Relaxed structures: KTaO3

In KTaO3, every K atom was replaced by Li, Na or Ag. Each began in the structure of KTaO3, and the atoms and the lattice relaxed within its symmetry.

LiTaO3 (Pm-3m), unstable to distortion according to a learned potential, relaxed in PBE (ABINIT):
{"group": "Pm-3m", "cell": {"a": 3.952}, "sites": [["Li", "1b", 0.5, 0.5, 0.5], ["O", "3d", 0, 0, 0.5], ["Ta", "1a", 0, 0, 0]]}

LiTaO3 (Pm-3m), unstable to distortion according to a learned potential, relaxed in LDA (SIESTA):
{"group": "Pm-3m", "cell": {"a": 3.897}, "sites": [["Li", "1b", 0.5, 0.5, 0.5], ["O", "3d", 0, 0, 0.5], ["Ta", "1a", 0, 0, 0]]}

NaTaO3 (Pm-3m), unstable to distortion according to a learned potential, relaxed in PBE (ABINIT):
{"group": "Pm-3m", "cell": {"a": 3.972}, "sites": [["Na", "1b", 0.5, 0.5, 0.5], ["O", "3d", 0, 0, 0.5], ["Ta", "1a", 0, 0, 0]]}

AgTaO3 (Pm-3m), unstable to distortion according to a learned potential, relaxed in LDA (SIESTA):
{"group": "Pm-3m", "cell": {"a": 3.916}, "sites": [["Ag", "1b", 0.5, 0.5, 0.5], ["O", "3d", 0, 0, 0.5], ["Ta", "1a", 0, 0, 0]]}

AgTaO3 (Pm-3m), held on the lattice of KTaO3, relaxed in PBE (ABINIT):
{"group": "Pm-3m", "cell": {"a": 4.019}, "sites": [["Ag", "1b", 0.5, 0.5, 0.5], ["O", "3d", 0, 0, 0.5], ["Ta", "1a", 0, 0, 0]]}

AgTaO3 (Pm-3m), held on the lattice of KTaO3, relaxed in LDA (SIESTA):
{"group": "Pm-3m", "cell": {"a": 3.948}, "sites": [["Ag", "1b", 0.5, 0.5, 0.5], ["O", "3d", 0, 0, 0.5], ["Ta", "1a", 0, 0, 0]]}
